Relaxed structures: Ni4Cu3Al7

The amount of Zn in Ni4Cu3Al7 was varied, by putting it in place of one Ni atom (site 3 of 4) in cells of 28 and 14 atoms. In each cell the atoms and the lattice relaxed.

Ni4Cu3Al7 (Amm2), relaxed in HSEsol:
{"group": "Amm2", "cell": {"a": 2.893, "b": 4.075, "c": 28.579}, "sites": [["Al", "2b", 0.5, 0, 0.068], ["Al", "2b", 0.5, 0, 0.2173], ["Al", "2b", 0.5, 0, 0.3583], ["Al", "2b", 0.5, 0, 0.4994], ["Al", "2b", 0.5, 0, 0.6389], ["Al", "2b", 0.5, 0, 0.7868], ["Al", "2b", 0.5, 0, 0.9313], ["Cu", "2a", 0, 0, 0.1434], ["Cu", "2a", 0, 0, 0.7127], ["Cu", "2a", 0, 0, 0.8586], ["Ni", "2a", 0, 0, 0.2866], ["Ni", "2a", 0, 0, 0.4284], ["Ni", "2a", 0, 0, 0.5707], ["Ni", "2a", 0, 0, 0.9997]]}

Zn substituting for Ni (site 3 of 4) in Ni4Cu3Al7 (Amm2), 12.5% Zn, relaxed in r2SCAN:
28
Lattice="2.9584 4.0931 -0.0037 -2.9584 4.0931 -0.0037 0 -2.0593 14.3346" pbc="T T T"
Ni 0 0.007 0.001
Ni 0 4.086 -0.002
Al -1.479 4.094 1.947
Al 1.479 4.094 1.947
Ni 0 2.048 1.999
Ni 0 6.142 2.055
Al -1.423 2.049 3.978
Al 1.423 2.049 3.978
Cu 0 -0.02 4.062
Cu 0 4.122 4.058
Ni 0 2.043 6.145
Al -1.479 4.089 6.114
Al 1.479 4.089 6.114
Zn 0 6.135 6.099
Cu 0 -0.027 8.21
Al -1.433 2.037 8.219
Al 1.433 2.037 8.219
Cu 0 4.101 8.205
Cu 0 6.123 10.244
Cu 0 2.03 10.299
Al -1.479 4.078 10.342
Al 1.479 4.078 10.342
Ni 0 -0.01 12.295
Ni 0 4.075 12.291
Al -1.486 2.033 12.383
Al 1.486 2.033 12.383
Al -1.468 4.08 14.327
Al 1.468 4.08 14.327

Zn substituting for Ni (site 3 of 4) in Ni4Cu3Al7 (Amm2), 12.5% Zn, relaxed in PBEsol:
28
Lattice="2.9602 4.0884 -0.0093 -2.9602 4.0884 -0.0093 0 -2.0768 14.3218" pbc="T T T"
Ni 0 0.008 0.001
Ni 0 4.081 -0.008
Al -1.48 4.09 1.94
Al 1.48 4.09 1.94
Ni 0 2.047 1.991
Ni 0 6.135 2.047
Al -1.421 2.048 3.971
Al 1.421 2.048 3.971
Cu 0 4.122 4.048
Cu 0 -0.021 4.059
Ni 0 2.033 6.134
Al -1.48 4.077 6.103
Al 1.48 4.077 6.103
Zn 0 6.121 6.083
Cu 0 -0.043 8.204
Al -1.433 2.021 8.207
Al 1.433 2.021 8.207
Cu 0 4.084 8.192
Cu 0 6.095 10.222
Cu 0 2.007 10.287
Al -1.48 4.053 10.325
Al 1.48 4.053 10.325
Ni 0 -0.029 12.282
Ni 0 4.049 12.272
Al -1.488 2.01 12.366
Al 1.488 2.01 12.366
Al -1.468 4.056 14.306
Al 1.468 4.056 14.306

Zn substituting for Ni (site 3 of 4) in Ni4Cu3Al7 (Amm2), 12.5% Zn, relaxed in r2SCAN+rVV10:
28
Lattice="2.9494 4.0854 -0.0025 -2.9494 4.0854 -0.0025 0 -2.0513 14.3072" pbc="T T T"
Ni 0 0.008 0.001
Ni 0 4.079 -0.001
Al -1.475 4.087 1.947
Al 1.475 4.087 1.947
Ni 0 2.045 1.994
Ni 0 6.13 2.05
Al -1.419 2.045 3.971
Al 1.419 2.045 3.971
Cu 0 -0.02 4.059
Cu 0 4.114 4.054
Ni 0 2.038 6.131
Al -1.474 4.082 6.107
Al 1.474 4.082 6.107
Zn 0 6.125 6.084
Cu 0 -0.021 8.198
Al -1.432 2.037 8.2
Al 1.432 2.037 8.2
Cu 0 4.096 8.196
Cu 0 6.114 10.226
Cu 0 2.029 10.275
Al -1.475 4.073 10.324
Al 1.475 4.073 10.324
Ni 0 -0.006 12.275
Ni 0 4.073 12.271
Al -1.481 2.033 12.358
Al 1.481 2.033 12.358
Al -1.464 4.077 14.301
Al 1.464 4.077 14.301

Zn substituting for Ni (site 3 of 4) in Ni4Cu3Al7 (Amm2), 12.5% Zn, relaxed in HSE06:
28
Lattice="2.971 4.1109 -0.0025 -2.971 4.1109 -0.0025 0 -2.0643 14.3958" pbc="T T T"
Ni 0 0.007 0.001
Ni 0 4.103 0.001
Al -1.474 6.166 -0.005
Al 1.474 6.166 -0.005
Al -1.485 4.113 1.937
Al 1.485 4.113 1.937
Ni 0 2.056 2.001
Ni 0 6.169 2.076
Al -1.416 2.061 3.97
Al 1.416 2.061 3.97
Cu 0 -0.029 4.083
Cu 0 4.154 4.083
Al -1.487 4.109 6.144
Al 1.487 4.109 6.144
Zn 0 6.162 6.104
Ni 0 2.055 6.167
Al -1.432 2.048 8.244
Al 1.432 2.048 8.244
Cu 0 -0.03 8.264
Cu 0 4.127 8.256
Cu 0 2.039 10.34
Cu 0 6.154 10.276
Al -1.483 4.097 10.418
Al 1.483 4.097 10.418
Ni 0 -0.007 12.347
Ni 0 4.096 12.349
Al -1.492 2.044 12.457
Al 1.492 2.044 12.457

Zn substituting for Ni (site 3 of 4) in Ni4Cu3Al7 (Amm2), 12.5% Zn, relaxed in HSEsol:
28
Lattice="2.9453 4.0799 -0.0042 -2.9453 4.0799 -0.0042 0 -2.0547 14.2852" pbc="T T T"
Ni 0 0.008 0.001
Ni 0 4.075 -0.001
Al -1.462 6.121 -0.008
Al 1.462 6.121 -0.008
Al -1.473 4.082 1.922
Al 1.473 4.082 1.922
Ni 0 2.043 1.99
Ni 0 6.122 2.054
Al -1.411 2.042 3.943
Al 1.411 2.042 3.943
Cu 0 4.113 4.043
Cu 0 -0.026 4.052
Ni 0 2.031 6.12
Al -1.47 4.074 6.091
Al 1.47 4.074 6.091
Zn 0 6.115 6.064
Cu 0 -0.029 8.19
Al -1.419 2.033 8.184
Al 1.419 2.033 8.184
Cu 0 4.097 8.188
Cu 0 6.095 10.197
Cu 0 2.017 10.263
Al -1.473 4.058 10.33
Al 1.473 4.058 10.33
Ni 0 4.06 12.248
Ni 0 -0.011 12.251
Al -1.48 2.024 12.358
Al 1.48 2.024 12.358

Zn substituting for Ni (site 3 of 4) in Ni4Cu3Al7 (Amm2), 25% Zn, relaxed in r2SCAN:
14
Lattice="-2.7877 0 0 0 4.1574 0 0 -2.0787 -15.5021" pbc="T T T"
Ni 0 0 -13.608
Al -1.394 2.079 -13.495
Al -1.394 0 -11.598
Cu 0 2.079 -10.804
Zn 0 0 -9.259
Al -1.394 2.079 -8.492
Al -1.394 0 -6.608
Cu 0 2.079 -6.256
Cu 0 0 -4.452
Al -1.394 2.079 -4.085
Al -1.394 0 -2.126
Ni 0 2.079 -2.08
Ni 0 0 -0.058
Al -1.394 2.079 -0.093

Zn substituting for Ni (site 3 of 4) in Ni4Cu3Al7 (Amm2), 25% Zn, relaxed in PBEsol:
14
Lattice="-2.7838 0 0 0 4.1508 0 0 -2.0754 -15.5287" pbc="T T T"
Ni 0 0 -13.63
Al -1.392 2.075 -13.523
Al -1.392 0 -11.616
Cu 0 2.075 -10.814
Zn 0 0 -9.28
Al -1.392 2.075 -8.506
Al -1.392 0 -6.618
Cu 0 2.075 -6.263
Cu 0 0 -4.464
Al -1.392 2.075 -4.093
Al -1.392 0 -2.128
Ni 0 2.075 -2.084
Ni 0 0 -0.059
Al -1.392 2.075 -0.093

Zn substituting for Ni (site 3 of 4) in Ni4Cu3Al7 (Amm2), 25% Zn, relaxed in r2SCAN+rVV10:
14
Lattice="-2.7816 0 0 0 4.1499 0 0 -2.075 -15.4423" pbc="T T T"
Ni 0 0 -13.552
Al -1.391 2.075 -13.432
Al -1.391 0 -11.546
Cu 0 2.075 -10.769
Zn 0 0 -9.219
Al -1.391 2.075 -8.466
Al -1.391 0 -6.588
Cu 0 2.075 -6.236
Cu 0 0 -4.437
Al -1.391 2.075 -4.074
Al -1.391 0 -2.12
Ni 0 2.075 -2.072
Ni 0 0 -0.054
Al -1.391 2.075 -0.09

Zn substituting for Ni (site 3 of 4) in Ni4Cu3Al7 (Amm2), 25% Zn, relaxed in HSE06:
14
Lattice="-2.7949 0 0 0 4.1747 0 0 -2.0873 -15.7033" pbc="T T T"
Ni 0 0 -13.805
Al -1.397 2.087 -13.731
Al -1.397 0 -11.804
Cu 0 2.087 -10.962
Zn 0 0 -9.414
Al -1.397 2.087 -8.571
Al -1.397 0 -6.678
Cu 0 2.087 -6.295
Cu 0 0 -4.499
Al -1.397 2.087 -4.085
Al -1.397 0 -2.119
Ni 0 2.087 -2.089
Ni 0 0 -0.068
Al -1.397 2.087 -0.098

Zn substituting for Ni (site 3 of 4) in Ni4Cu3Al7 (Amm2), 25% Zn, relaxed in HSEsol:
14
Lattice="-2.7757 0 0 0 4.1424 0 0 -2.0712 -15.5301" pbc="T T T"
Ni 0 0 -13.649
Al -1.388 2.071 -13.569
Al -1.388 0 -11.66
Cu 0 2.071 -10.832
Zn 0 0 -9.305
Al -1.388 2.071 -8.49
Al -1.388 0 -6.606
Cu 0 2.071 -6.234
Cu 0 0 -4.455
Al -1.388 2.071 -4.051
Al -1.388 0 -2.103
Ni 0 2.071 -2.068
Ni 0 0 -0.066
Al -1.388 2.071 -0.094
